Relaxed structures: Ge6Si5C5

Hydrostatic pressure was applied to Ge6Si5C5. The atoms and the lattice relaxed at each pressure.

Ge6Si5C5 (Cm), unstable to distortion according to a learned potential, relaxed in r2SCAN (GPAW):
{"group": "Cm", "cell": {"a": 13.692, "b": 3.111, "c": 12.683, "beta": 119.58}, "sites": [["C", "2a", 0.2215, 0, 0.9492], ["C", "2a", 0.2466, 0, 0.3982], ["C", "2a", 0.3126, 0, 0.335], ["C", "2a", 0.4418, 0, 0.4066], ["C", "2a", 0.4896, 0, 0.9342], ["Ge", "2a", 0.0447, 0, 0.8765], ["Ge", "2a", 0.2222, 0.5, 0.6563], ["Ge", "2a", 0.251, 0.5, 0.2142], ["Ge", "2a", 0.3083, 0, 0.8445], ["Ge", "2a", 0.4274, 0.5, 0.6551], ["Ge", "2a", 0.4706, 0.5, 0.1778], ["Si", "2a", 0.015, 0.5, 0.5808], ["Si", "2a", 0.0193, 0, 0.3889], ["Si", "2a", 0.0542, 0.5, 0.1024], ["Si", "2a", 0.1989, 0.5, 0.4395], ["Si", "2a", 0.2765, 0.5, 0.041]]}

Ge6Si5C5 (Cm), at 2 GPa, relaxed in PBEsol (GPAW):
{"group": "Cm", "cell": {"a": 13.605, "b": 3.074, "c": 12.653, "beta": 120.31}, "sites": [["C", "2a", 0.2193, 0, 0.9451], ["C", "2a", 0.2462, 0, 0.3944], ["C", "2a", 0.3157, 0, 0.3367], ["C", "2a", 0.4442, 0, 0.4107], ["C", "2a", 0.4872, 0, 0.9339], ["Ge", "2a", 0.0421, 0, 0.8748], ["Ge", "2a", 0.2208, 0.5, 0.6547], ["Ge", "2a", 0.2547, 0.5, 0.2131], ["Ge", "2a", 0.3072, 0, 0.8451], ["Ge", "2a", 0.4194, 0.5, 0.6511], ["Ge", "2a", 0.4745, 0.5, 0.1835], ["Si", "2a", 0.0155, 0.5, 0.5851], ["Si", "2a", 0.0237, 0, 0.3958], ["Si", "2a", 0.0561, 0.5, 0.1033], ["Si", "2a", 0.1956, 0.5, 0.434], ["Si", "2a", 0.2779, 0.5, 0.0388]]}

Ge6Si5C5 (Cm), at 4 GPa, relaxed in PBEsol (GPAW):
{"group": "Cm", "cell": {"a": 13.549, "b": 3.058, "c": 12.58, "beta": 120.49}, "sites": [["C", "2a", 0.2187, 0, 0.9435], ["C", "2a", 0.246, 0, 0.3941], ["C", "2a", 0.3162, 0, 0.3369], ["C", "2a", 0.445, 0, 0.4119], ["C", "2a", 0.4866, 0, 0.9334], ["Ge", "2a", 0.0415, 0, 0.8738], ["Ge", "2a", 0.2205, 0.5, 0.6548], ["Ge", "2a", 0.2552, 0.5, 0.2127], ["Ge", "2a", 0.3071, 0, 0.8447], ["Ge", "2a", 0.4175, 0.5, 0.6498], ["Ge", "2a", 0.4753, 0.5, 0.1846], ["Si", "2a", 0.0159, 0.5, 0.5868], ["Si", "2a", 0.0248, 0, 0.3974], ["Si", "2a", 0.0564, 0.5, 0.1035], ["Si", "2a", 0.1953, 0.5, 0.4339], ["Si", "2a", 0.2782, 0.5, 0.0381]]}

Ge6Si5C5 (Cm), at 6 GPa, relaxed in PBEsol (GPAW):
{"group": "Cm", "cell": {"a": 13.496, "b": 3.043, "c": 12.518, "beta": 120.68}, "sites": [["C", "2a", 0.2181, 0, 0.9422], ["C", "2a", 0.2458, 0, 0.3933], ["C", "2a", 0.3167, 0, 0.3369], ["C", "2a", 0.4459, 0, 0.4132], ["C", "2a", 0.486, 0, 0.933], ["Ge", "2a", 0.0408, 0, 0.873], ["Ge", "2a", 0.2199, 0.5, 0.6547], ["Ge", "2a", 0.2559, 0.5, 0.2124], ["Ge", "2a", 0.3068, 0, 0.8445], ["Ge", "2a", 0.4156, 0.5, 0.6486], ["Ge", "2a", 0.4762, 0.5, 0.1858], ["Si", "2a", 0.0162, 0.5, 0.5884], ["Si", "2a", 0.026, 0, 0.3991], ["Si", "2a", 0.0568, 0.5, 0.1039], ["Si", "2a", 0.1949, 0.5, 0.4333], ["Si", "2a", 0.2786, 0.5, 0.0375]]}

Ge6Si5C5 (Cm), at 6 GPa, relaxed in r2SCAN (GPAW):
{"group": "Cm", "cell": {"a": 13.505, "b": 3.06, "c": 12.48, "beta": 119.93}, "sites": [["C", "2a", 0.2201, 0, 0.945], ["C", "2a", 0.2465, 0, 0.3979], ["C", "2a", 0.314, 0, 0.3357], ["C", "2a", 0.4439, 0, 0.4092], ["C", "2a", 0.4876, 0, 0.9328], ["Ge", "2a", 0.043, 0, 0.8738], ["Ge", "2a", 0.2214, 0.5, 0.6563], ["Ge", "2a", 0.2522, 0.5, 0.2135], ["Ge", "2a", 0.3079, 0, 0.844], ["Ge", "2a", 0.4227, 0.5, 0.652], ["Ge", "2a", 0.4721, 0.5, 0.1804], ["Si", "2a", 0.0161, 0.5, 0.5845], ["Si", "2a", 0.0224, 0, 0.3926], ["Si", "2a", 0.0548, 0.5, 0.1029], ["Si", "2a", 0.1983, 0.5, 0.44], ["Si", "2a", 0.277, 0.5, 0.0393]]}
